Relaxed structures: BaAgInP2

Films of BaAgInP2 were cut with (001), (100) or (110) faces. Each has the bulk's composition, and bare surfaces. Indices refer to the conventional cell of the ordered crystal (C2/m). The in-plane lattice was held at the bulk's, and all atoms relaxed.

BaAgInP2 (C2/m), relaxed in PBEsol:
{"group": "C2/m", "cell": {"a": 13.081, "b": 4.293, "c": 9.215, "beta": 99.22}, "sites": [["Ag", "4i", 0.1618, 0, 0.5682], ["Ba", "4i", 0.1641, 0, 0.1863], ["In", "4i", 0.055, 0.5, 0.6939], ["P", "4i", 0.1268, 0, 0.8386], ["P", "4i", 0.1333, 0.5, 0.4225]]}

BaAgInP2 (C2/m), relaxed in r2SCAN:
{"group": "C2/m", "cell": {"a": 13.318, "b": 4.333, "c": 9.336, "beta": 98.98}, "sites": [["Ag", "4i", 0.1633, 0, 0.5637], ["Ba", "4i", 0.1632, 0, 0.1826], ["In", "4i", 0.0568, 0.5, 0.6894], ["P", "4i", 0.1256, 0, 0.8337], ["P", "4i", 0.1297, 0.5, 0.4186]]}

BaAgInP2 (C2/m), relaxed in r2SCAN+D4:
{"group": "C2/m", "cell": {"a": 13.226, "b": 4.317, "c": 9.311, "beta": 98.88}, "sites": [["Ag", "4i", 0.1633, 0, 0.5642], ["Ba", "4i", 0.1624, 0, 0.1822], ["In", "4i", 0.0569, 0.5, 0.69], ["P", "4i", 0.1255, 0, 0.8347], ["P", "4i", 0.13, 0.5, 0.4187]]}

The (001) surface of BaAgInP2 (C2/m), 9.1 Å film, relaxed in HSE06:
10
Lattice="7.0403 0.0306 0 -1.3511 4.1168 0 0 0 19.1601" pbc="T T F"
P 3.883 3.554 6.469
Ba 1.993 0.654 6.84
In 5.314 1.744 7.715
P 0.425 2.42 8.828
Ag 3.166 3.319 8.99
Ag 1.087 0.357 10.17
P 3.828 1.256 10.332
In 5.979 1.962 11.445
Ba 2.26 3.022 12.32
P 0.37 0.122 12.691

The (001) surface of BaAgInP2 (C2/m), 9.1 Å film, relaxed in PBEsol:
10
Lattice="6.8862 0.0004 0 -1.339 4.0798 0 0 0 19.1601" pbc="T T F"
P 3.796 3.505 6.452
Ba 1.906 0.626 6.886
In 5.206 1.709 7.719
P 0.451 2.408 8.896
Ag 3.083 3.272 8.941
Ag 1.061 0.348 10.22
P 3.694 1.212 10.264
In 5.825 1.912 11.442
Ba 2.238 2.994 12.274
P 0.349 0.115 12.708

The (001) surface of BaAgInP2 (C2/m), 9.1 Å film, relaxed in r2SCAN:
10
Lattice="7.0033 0.0178 0 -1.3515 4.1179 0 0 0 19.1601" pbc="T T F"
P 3.858 3.547 6.449
Ba 1.931 0.634 6.816
In 5.264 1.728 7.722
P 0.419 2.418 8.841
Ag 3.138 3.311 8.971
Ag 1.086 0.356 10.189
P 3.805 1.249 10.319
In 5.964 1.957 11.438
Ba 2.294 3.034 12.344
P 0.366 0.12 12.711

The (001) surface of BaAgInP2 (C2/m), 9.1 Å film, relaxed in r2SCAN+D4:
10
Lattice="6.9582 0.012 0 -1.3462 4.1016 0 0 0 19.1601" pbc="T T F"
P 3.812 3.523 6.448
Ba 1.87 0.614 6.789
In 5.195 1.705 7.739
P 0.404 2.404 8.834
Ag 3.076 3.281 8.97
Ag 1.118 0.367 10.19
P 3.79 1.244 10.326
In 5.957 1.955 11.422
Ba 2.324 3.035 12.371
P 0.382 0.125 12.712

The (100) surface of BaAgInP2 (C2/m), 12.9 Å film, relaxed in HSE06:
20
Lattice="4.3328 0 0 0 9.2923 0 0 0 23.725" pbc="T T F"
Ag 2.166 3.3 6.632
P 0 4.63 6.722
Ba 2.166 6.812 6.912
P 2.166 0.66 7.038
In 0 1.758 7.777
In 0 5.036 9.262
P 0 2.525 10.219
P 2.166 6.342 10.157
Ba 2.166 0.278 10.737
Ag 2.166 3.774 10.848
Ag 0 2.35 12.877
Ba 0 5.846 12.988
P 2.166 3.6 13.506
P 0 9.075 13.568
In 2.166 1.088 14.463
In 2.166 4.366 15.948
P 0 5.464 16.687
Ba 0 8.605 16.813
P 2.166 1.494 17.003
Ag 0 2.824 17.093

The (100) surface of BaAgInP2 (C2/m), 12.9 Å film, relaxed in PBEsol:
20
Lattice="4.294 0 0 0 9.211 0 0 0 23.725" pbc="T T F"
Ag 2.147 3.271 6.79
P 0 4.578 6.783
Ba 2.147 6.755 7.001
P 2.147 0.658 7.075
In 0 1.731 7.871
In 0 5.031 9.307
P 2.147 6.333 10.216
P 0 2.517 10.307
Ba 2.147 0.3 10.772
Ag 2.147 3.785 10.808
Ag 0 2.286 12.917
Ba 0 5.771 12.953
P 2.147 3.554 13.418
P 0 8.949 13.509
In 2.147 1.039 14.418
In 2.147 4.34 15.854
P 0 5.413 16.65
Ba 0 8.527 16.724
P 2.147 1.493 16.942
Ag 0 2.8 16.935

The (100) surface of BaAgInP2 (C2/m), 12.9 Å film, relaxed in r2SCAN:
20
Lattice="4.334 0 0 0 9.336 0 0 0 23.725" pbc="T T F"
Ag 2.167 3.314 6.706
P 0 4.64 6.735
Ba 2.167 6.847 6.912
P 2.167 0.664 7.048
In 0 1.768 7.794
In 0 5.069 9.275
P 0 2.543 10.242
P 2.167 6.382 10.174
Ba 2.167 0.283 10.741
Ag 2.167 3.805 10.815
Ag 0 2.348 12.91
Ba 0 5.871 12.984
P 2.167 3.61 13.483
P 0 9.107 13.551
In 2.167 1.084 14.45
In 2.167 4.385 15.931
P 0 5.49 16.677
Ba 0 8.642 16.813
P 2.167 1.514 16.99
Ag 0 2.839 17.019

The (100) surface of BaAgInP2 (C2/m), 12.9 Å film, relaxed in r2SCAN+D4:
20
Lattice="4.3168 0 0 0 9.3165 0 0 0 23.725" pbc="T T F"
Ag 2.158 3.299 6.732
P 0 4.625 6.753
Ba 2.158 6.83 6.926
P 2.158 0.651 7.064
In 0 1.753 7.813
In 0 5.058 9.288
P 2.158 6.371 10.186
P 0 2.532 10.251
Ba 2.158 0.274 10.746
Ag 2.158 3.796 10.819
Ag 0 2.344 12.906
Ba 0 5.867 12.979
P 2.158 3.608 13.474
P 0 9.085 13.539
In 2.158 1.082 14.437
In 2.158 4.387 15.912
P 0 5.49 16.661
Ba 0 8.627 16.799
P 2.158 1.516 16.972
Ag 0 2.841 16.993

The (110) surface of BaAgInP2 (C2/m), 8.1 Å film, relaxed in HSE06:
20
Lattice="9.2922 0.005 0 -1.0524 6.9612 0 0 0 20.1188" pbc="T T F"
Ba 6.756 3.974 6.654
Ag 2.54 4.786 7.242
P 0.084 5.255 7.309
P 3.534 2.37 7.5
In 2.271 0.291 8.118
P 4.713 5.703 8.058
In 5.519 1.136 8.439
P 7.31 2.598 9.397
Ag 4.642 3.623 9.666
Ba 0.999 3.516 10.008
Ba 7.242 6.222 10.111
Ag 3.599 6.115 10.453
P 1.984 0.179 10.722
In 3.774 1.641 11.679
In 7.022 2.486 12.001
P 3.528 4.036 12.06
P 5.759 0.408 12.619
P 8.158 4.483 12.809
Ag 5.701 4.953 12.877
Ba 1.486 5.764 13.465

The (110) surface of BaAgInP2 (C2/m), 8.1 Å film, relaxed in PBEsol:
20
Lattice="9.211 -0.009 0 -1.0534 6.8051 0 0 0 20.1188" pbc="T T F"
Ba 6.656 3.809 6.662
Ag 2.483 4.709 7.292
P 0.058 5.071 7.283
P 3.483 2.387 7.541
In 2.213 0.289 8.094
P 4.653 5.53 8.066
In 5.444 1.11 8.508
P 7.248 2.591 9.425
Ag 4.647 3.543 9.702
Ba 1.008 3.428 10.01
Ba 7.147 6.078 10.108
Ag 3.508 5.963 10.417
P 1.96 0.109 10.694
In 3.764 1.591 11.611
In 6.995 2.411 12.025
P 3.502 3.976 12.053
P 5.726 0.314 12.577
P 8.097 4.435 12.836
Ag 5.672 4.797 12.827
Ba 1.499 5.696 13.457

The (110) surface of BaAgInP2 (C2/m), 8.1 Å film, relaxed in r2SCAN:
20
Lattice="9.336 0.0123 0 -1.0518 6.9238 0 0 0 20.1188" pbc="T T F"
Ba 6.796 3.924 6.635
Ag 2.56 4.794 7.296
P 0.102 5.203 7.271
P 3.545 2.371 7.475
In 2.268 0.29 8.095
P 4.75 5.676 8.052
In 5.526 1.145 8.471
P 7.345 2.596 9.413
Ag 4.605 3.597 9.652
Ba 1.002 3.494 10.015
Ba 7.286 6.2 10.104
Ag 3.683 6.097 10.467
P 1.995 0.174 10.705
In 3.814 1.624 11.647
In 7.071 2.479 12.023
P 3.538 4.018 12.067
P 5.795 0.399 12.644
P 8.186 4.49 12.847
Ag 5.728 4.9 12.823
Ba 1.492 5.77 13.484

The (110) surface of BaAgInP2 (C2/m), 8.1 Å film, relaxed in r2SCAN+D4:
20
Lattice="9.3164 0.0222 0 -1.0421 6.8798 0 0 0 20.1188" pbc="T T F"
Ba 6.785 3.891 6.626
Ag 2.547 4.768 7.306
P 0.091 5.171 7.284
P 3.534 2.365 7.479
P 4.744 5.638 8.047
In 2.25 0.299 8.101
In 5.511 1.143 8.477
P 7.337 2.587 9.41
Ag 4.62 3.581 9.661
Ba 1.003 3.476 10.028
Ba 7.278 6.167 10.09
Ag 3.661 6.061 10.458
P 1.986 0.176 10.709
In 3.812 1.619 11.642
In 7.073 2.464 12.017
P 3.537 4.004 12.072
P 5.789 0.397 12.639
P 8.19 4.471 12.835
Ag 5.734 4.875 12.813
Ba 1.496 5.751 13.493
